Relaxed structures: TiVSi2

A uniaxial stress strained TiVSi2 along [001]. Positive strain is tensile. Indices refer to the conventional cell of the ordered crystal (Immm). The atoms and the rest of the lattice relaxed, so that the only stress is the imposed one.

TiVSi2 (Immm), +1% uniaxial strain along [001], relaxed in PBEsol (VASP):
{"group": "Immm", "cell": {"a": 3.4, "b": 4.202, "c": 7.511}, "sites": [["Si", "4j", 0, 0.5, 0.2474], ["Ti", "2a", 0, 0, 0], ["V", "2c", 0, 0, 0.5]]}

TiVSi2 (Immm), +2% uniaxial strain along [001], relaxed in PBEsol (VASP):
{"group": "Immm", "cell": {"a": 3.384, "b": 4.183, "c": 7.586}, "sites": [["Si", "4j", 0, 0.5, 0.2473], ["Ti", "2a", 0, 0, 0], ["V", "2c", 0, 0, 0.5]]}

TiVSi2 (Immm), +3% uniaxial strain along [001], relaxed in PBEsol (VASP):
{"group": "Immm", "cell": {"a": 3.369, "b": 4.168, "c": 7.66}, "sites": [["Si", "4j", 0, 0.5, 0.2472], ["Ti", "2a", 0, 0, 0], ["V", "2c", 0, 0, 0.5]]}

TiVSi2 (Immm), +3% uniaxial strain along [001], other dimensions held, relaxed in PBEsol (VASP):
{"group": "Immm", "cell": {"a": 3.416, "b": 4.224, "c": 7.66}, "sites": [["Si", "4j", 0, 0.5, 0.2472], ["Ti", "2a", 0, 0, 0], ["V", "2c", 0, 0, 0.5]]}
